Relaxed structures: BiI

In BiI, one Bi atom in 12 (5-fold site) was replaced by Se, Sn or Pb. All runs used one cell of 24 atoms, in which the atoms and the lattice relaxed.

Se substituting for Bi (5-fold site) in BiI (C2/m), 1 in 12, relaxed in PBE+D3(BJ) (VASP):
24
Lattice="7.1525 6.6514 -0.1936 -7.1525 6.6514 0.1936 -3.065 0 9.9618" pbc="T T T"
Bi -2.663 4.479 0.105
Bi -2.663 8.824 0.105
Bi 4.771 6.651 0.221
I -0.251 6.651 2.061
I -0.188 2.172 2.217
I -0.188 11.131 2.217
Bi 1.88 4.455 2.634
Bi 1.88 8.848 2.634
Bi -5.177 6.651 3.018
I 3.795 6.651 3.733
I -3.233 4.338 3.87
I -3.233 8.965 3.87
I 0.317 4.541 5.95
I 0.317 8.762 5.95
I -7.367 6.651 6.23
Bi -5.26 4.479 7.026
Bi -5.26 8.824 7.026
I -3.011 6.651 7.697
Se 3.308 6.651 7.94
I -2.934 2.662 7.994
I -2.934 10.641 7.994
Bi -0.421 4.528 9.562
Bi -0.421 8.775 9.562
Bi -7.841 6.651 9.926

Sn substituting for Bi (5-fold site) in BiI (C2/m), 1 in 12, spin-polarized, relaxed in PBE+D3(BJ) (VASP):
24
Lattice="7.2542 6.5421 -0.2113 -7.2542 6.5421 0.2113 -3.1304 0 10.0662" pbc="T T T"
Bi 4.663 6.542 0.094
Bi -2.582 4.355 0.223
Bi -2.582 8.73 0.223
I -0.175 2.149 2.196
I -0.181 6.542 2.181
I -0.175 10.935 2.196
Bi 1.938 4.346 2.746
Bi 1.938 8.739 2.746
Bi -5.252 6.542 2.988
I 3.877 6.542 3.897
I -3.274 4.337 3.977
I -3.274 8.748 3.977
I 0.167 4.362 6.049
I 0.167 8.722 6.049
I -7.107 6.542 6.286
Sn 2.204 6.542 7.141
Bi -5.104 4.332 7.27
Bi -5.104 8.752 7.27
I -2.939 2.21 7.895
I -2.977 6.542 7.87
I -2.939 10.874 7.895
Bi -0.533 4.37 9.8
Bi -0.533 8.714 9.8
Bi -7.787 6.542 10.026

Pb substituting for Bi (5-fold site) in BiI (C2/m), 1 in 12, spin-polarized, relaxed in PBE+D3(BJ) (VASP):
24
Lattice="7.2556 6.5671 -0.2092 -7.2556 6.5671 0.2092 -3.1278 0 10.0811" pbc="T T T"
Bi 4.673 6.567 0.137
Bi -2.591 4.381 0.226
Bi -2.591 8.754 0.226
I -0.182 2.169 2.189
I -0.177 6.567 2.182
I -0.182 10.965 2.189
Bi 1.93 4.359 2.753
Bi 1.93 8.775 2.753
Bi -5.278 6.567 2.982
I 3.884 6.567 3.901
I -3.299 4.364 3.981
I -3.299 8.77 3.981
I 0.151 4.303 6.04
I 0.151 8.831 6.04
I -7.094 6.567 6.298
Pb 2.217 6.567 7.087
Bi -5.089 4.363 7.292
Bi -5.089 8.771 7.292
I -2.913 2.266 7.922
I -2.953 6.567 7.889
I -2.913 10.868 7.922
Bi -0.511 4.397 9.826
Bi -0.511 8.737 9.826
Bi -7.797 6.567 10.037
